Relaxed structures: Sc2CoSi2

Films of Sc2CoSi2 with (100) faces were cut to different thicknesses. Each has the bulk's composition, and bare surfaces. Indices refer to the conventional cell of the ordered crystal (P4/mbm). The in-plane lattice was held at the bulk's, and all atoms relaxed.

The (100) surface of Sc2CoSi2 (P4/mbm), 6.1 Å film, relaxed in r2SCAN:
10
Lattice="6.1386 0 0 0 4.1827 0 0 0 18.1377" pbc="T T F"
Sc 2.305 0 6.637
Si 4.667 2.091 6.626
Co 2.909 2.091 7.931
Si 0.614 2.091 7.999
Sc 4.851 0 8.481
Sc 1.782 0 9.656
Si 3.683 2.091 10.139
Co 5.979 2.091 10.207
Sc 5.374 0 11.501
Si 1.598 2.091 11.511

The (100) surface of Sc2CoSi2 (P4/mbm), 6.1 Å film, relaxed in PBEsol:
10
Lattice="6.0918 0 0 0 4.1593 0 0 0 18.1377" pbc="T T F"
Si 4.649 2.08 6.624
Sc 2.256 0 6.661
Co 2.893 2.08 7.933
Si 0.617 2.08 8.02
Sc 4.815 0 8.475
Sc 1.769 0 9.662
Si 3.663 2.08 10.117
Co 5.938 2.08 10.204
Sc 5.302 0 11.477
Si 1.604 2.08 11.513

The (100) surface of Sc2CoSi2 (P4/mbm), 6.1 Å film, relaxed in r2SCAN+rVV10:
10
Lattice="6.1243 0 0 0 4.1741 0 0 0 18.1377" pbc="T T F"
Sc 2.288 0 6.635
Si 4.662 2.087 6.621
Co 2.907 2.087 7.928
Si 0.615 2.087 8.003
Sc 4.838 0 8.482
Sc 1.776 0 9.656
Si 3.677 2.087 10.134
Co 5.969 2.087 10.209
Sc 5.35 0 11.502
Si 1.6 2.087 11.516

The (100) surface of Sc2CoSi2 (P4/mbm), 9.1 Å film, relaxed in r2SCAN:
15
Lattice="6.1386 0 0 0 4.1827 0 0 0 21.1833" pbc="T T F"
Si 4.864 2.091 6.528
Sc 1.975 0 6.617
Co 2.993 2.091 7.701
Si 0.689 2.091 8.175
Sc 4.901 0 8.282
Sc 1.76 0 9.647
Si 3.934 2.091 9.759
Co 0 2.091 10.592
Si 2.204 2.091 11.424
Sc 4.379 0 11.536
Sc 1.237 0 12.901
Si 5.449 2.091 13.008
Co 3.146 2.091 13.483
Sc 4.164 0 14.566
Si 1.274 2.091 14.655

The (100) surface of Sc2CoSi2 (P4/mbm), 9.1 Å film, relaxed in PBEsol:
15
Lattice="6.0918 0 0 0 4.1593 0 0 0 21.1833" pbc="T T F"
Si 4.878 2.08 6.55
Sc 1.823 0 6.652
Co 2.96 2.08 7.693
Si 0.678 2.08 8.239
Sc 4.837 0 8.277
Sc 1.745 0 9.675
Si 3.903 2.08 9.748
Co 0 2.08 10.592
Si 2.189 2.08 11.435
Sc 4.347 0 11.509
Sc 1.255 0 12.906
Si 5.414 2.08 12.944
Co 3.132 2.08 13.49
Sc 4.269 0 14.531
Si 1.214 2.08 14.633

The (100) surface of Sc2CoSi2 (P4/mbm), 9.1 Å film, relaxed in r2SCAN+rVV10:
15
Lattice="6.1243 0 0 0 4.1741 0 0 0 21.1833" pbc="T T F"
Si 4.861 2.087 6.528
Sc 1.951 0 6.618
Co 2.987 2.087 7.701
Si 0.687 2.087 8.184
Sc 4.884 0 8.282
Sc 1.754 0 9.65
Si 3.924 2.087 9.759
Co 0 2.087 10.592
Si 2.2 2.087 11.425
Sc 4.37 0 11.533
Sc 1.24 0 12.901
Si 5.437 2.087 13
Co 3.137 2.087 13.483
Sc 4.173 0 14.566
Si 1.263 2.087 14.655

The (100) surface of Sc2CoSi2 (P4/mbm), 12.2 Å film, relaxed in r2SCAN:
20
Lattice="6.1386 0 0 0 4.1827 0 0 0 24.2294" pbc="T T F"
Si 4.857 2.091 6.478
Sc 1.964 0 6.568
Co 2.982 2.091 7.655
Si 0.685 2.091 8.139
Sc 4.894 0 8.227
Sc 1.767 0 9.598
Si 3.934 2.091 9.705
Co 6.137 2.091 10.542
Si 2.253 2.091 11.442
Sc 4.29 0 11.471
Sc 1.221 0 12.758
Si 5.322 2.091 12.787
Co 3.067 2.091 13.688
Si 0.864 2.091 14.524
Sc 4.836 0 14.631
Sc 1.825 0 16.002
Si 3.754 2.091 16.09
Co 6.051 2.091 16.574
Sc 5.033 0 17.661
Si 1.788 2.091 17.751

The (100) surface of Sc2CoSi2 (P4/mbm), 12.2 Å film, relaxed in PBEsol:
20
Lattice="6.0918 0 0 0 4.1593 0 0 0 24.2294" pbc="T T F"
Si 4.904 2.08 6.51
Sc 1.795 0 6.613
Co 2.969 2.08 7.65
Sc 4.837 0 8.23
Si 0.687 2.08 8.215
Sc 1.765 0 9.634
Si 3.918 2.08 9.704
Co 0.016 2.08 10.558
Sc 4.276 0 11.46
Si 2.246 2.08 11.453
Sc 1.231 0 12.769
Si 5.292 2.08 12.776
Co 3.062 2.08 13.672
Si 0.872 2.08 14.525
Sc 4.811 0 14.595
Sc 1.792 0 15.999
Si 3.733 2.08 16.015
Co 6.015 2.08 16.579
Sc 4.841 0 17.616
Si 1.858 2.08 17.719

The (100) surface of Sc2CoSi2 (P4/mbm), 12.2 Å film, relaxed in r2SCAN+rVV10:
20
Lattice="6.1243 0 0 0 4.1741 0 0 0 24.2294" pbc="T T F"
Si 4.859 2.087 6.481
Sc 1.939 0 6.572
Co 2.978 2.087 7.658
Sc 4.879 0 8.231
Si 0.684 2.087 8.151
Sc 1.763 0 9.605
Si 3.926 2.087 9.708
Co 0.001 2.087 10.545
Si 2.249 2.087 11.444
Sc 4.283 0 11.471
Sc 1.22 0 12.758
Si 5.311 2.087 12.785
Co 3.063 2.087 13.685
Si 0.863 2.087 14.522
Sc 4.825 0 14.624
Sc 1.817 0 15.998
Si 3.747 2.087 16.078
Co 6.04 2.087 16.572
Sc 5.002 0 17.657
Si 1.796 2.087 17.748

The (100) surface of Sc2CoSi2 (P4/mbm), 15.2 Å film, relaxed in r2SCAN:
25
Lattice="6.1386 0 0 0 4.1827 0 0 0 27.275" pbc="T T F"
Si 4.865 2.091 6.447
Sc 1.966 0 6.533
Co 2.988 2.091 7.62
Si 0.691 2.091 8.103
Sc 4.903 0 8.197
Sc 1.784 0 9.558
Si 3.946 2.091 9.668
Co 0.01 2.091 10.508
Sc 4.289 0 11.432
Si 2.255 2.091 11.401
Sc 1.214 0 12.704
Si 5.317 2.091 12.742
Co 3.069 2.091 13.638
Si 0.822 2.091 14.533
Sc 4.925 0 14.571
Sc 1.849 0 15.843
Si 3.883 2.091 15.874
Co 6.128 2.091 16.767
Si 2.193 2.091 17.607
Sc 4.355 0 17.717
Sc 1.236 0 19.078
Si 5.448 2.091 19.172
Co 3.151 2.091 19.655
Sc 4.173 0 20.742
Si 1.273 2.091 20.828

The (100) surface of Sc2CoSi2 (P4/mbm), 15.2 Å film, relaxed in PBEsol:
25
Lattice="6.0918 0 0 0 4.1593 0 0 0 27.275" pbc="T T F"
Si 4.898 2.08 6.488
Sc 1.78 0 6.589
Co 2.962 2.08 7.626
Sc 4.834 0 8.209
Si 0.68 2.08 8.191
Sc 1.768 0 9.603
Si 3.918 2.08 9.678
Co 0.014 2.08 10.535
Sc 4.258 0 11.435
Si 2.239 2.08 11.423
Sc 1.205 0 12.716
Si 5.271 2.08 12.743
Co 3.046 2.08 13.638
Si 0.821 2.08 14.532
Sc 4.887 0 14.559
Sc 1.834 0 15.84
Si 3.853 2.08 15.852
Co 6.078 2.08 16.74
Si 2.173 2.08 17.597
Sc 4.324 0 17.672
Sc 1.258 0 19.066
Si 5.412 2.08 19.084
Co 3.13 2.08 19.649
Sc 4.312 0 20.686
Si 1.193 2.08 20.787

The (100) surface of Sc2CoSi2 (P4/mbm), 15.2 Å film, relaxed in r2SCAN+rVV10:
25
Lattice="6.1243 0 0 0 4.1741 0 0 0 27.275" pbc="T T F"
Sc 1.941 0 6.54
Si 4.865 2.087 6.453
Co 2.982 2.087 7.625
Si 0.689 2.087 8.118
Sc 4.886 0 8.204
Sc 1.778 0 9.567
Si 3.936 2.087 9.674
Co 0.011 2.087 10.513
Sc 4.28 0 11.435
Si 2.25 2.087 11.405
Sc 1.212 0 12.707
Si 5.305 2.087 12.743
Co 3.062 2.087 13.638
Si 0.82 2.087 14.532
Sc 4.912 0 14.568
Sc 1.844 0 15.84
Si 3.874 2.087 15.87
Co 6.113 2.087 16.762
Si 2.188 2.087 17.601
Sc 4.346 0 17.708
Sc 1.238 0 19.071
Si 5.435 2.087 19.157
Co 3.142 2.087 19.65
Sc 4.184 0 20.735
Si 1.259 2.087 20.822
